Computed properties of SrMgDySbO6 (F-43m)

SrMgDySbO6 was built from SrCaDySbO6 (F-43m) by replacing Ca by Ba, then replacing Ba by Mg.

How was it computed?
We optimised the atoms and lattice with plane-wave PBE in VASP, keeping the symmetry. For comparison we relaxed it with the machine-learned potential SevenNet-0.

Computing times, on virtual CPUs of a shared server
Method | k-points | One run
PBE (VASP) | 6×6×6 | 2.9 min on 6 CPUs
SevenNet-0 | n/a | under 1 s on 1 CPU
One run is the wall time to compute the 10-atom cell from scratch, at fixed geometry with those k-points, plus any analysis of its bands, orbitals and charges, which differs between methods.

A machine-learned potential finds that this structure, once disturbed, distorts and gains at least 287 meV per atom. The density of states is a broadened average over interpolated bands, and can be 20% or more from the value at the Fermi level itself. PBE often misses the gap of magnetic compounds like this one. PBE: Without U the 4f levels lie too near the Fermi level. The spins were started parallel, and another order may lie lower.

What does the calculation predict?
Property | PBE | SevenNet-0
Formation energy (eV/atom) | −2.219 | −2.315
Spin moment per atom (μB) | 0.51 | n/a
Volume per atom (Å³) | 14.42 | 14.40
Density of states at E_F (states/eV per atom) | 0.61 | n/a

It has no band gap in PBE, and the states at the Fermi level are mainly Dy f.

What is known of its stability?
At 0 K, SevenNet-0 finds it unstable, with imaginary vibration at the zone centre (down to 232i cm⁻¹).

Where are the atoms?
The crystal is cubic (F-43m). Its primitive cell in extended XYZ format, in Å:
10
Lattice="-2.943 -2.943 4.1621 0 -5.886 0 2.943 -2.943 4.1621" pbc="T T T"
O -1.403 -4.483 4.162
O 1.403 -7.289 4.162
O 0 -5.886 2.178
O 0 -5.886 6.146
O 1.403 -4.483 4.162
O -1.403 -7.289 4.162
Mg 0 -2.943 2.081
Sr 0 -8.829 6.243
Sb 0 -5.886 4.162
Dy 0 0 0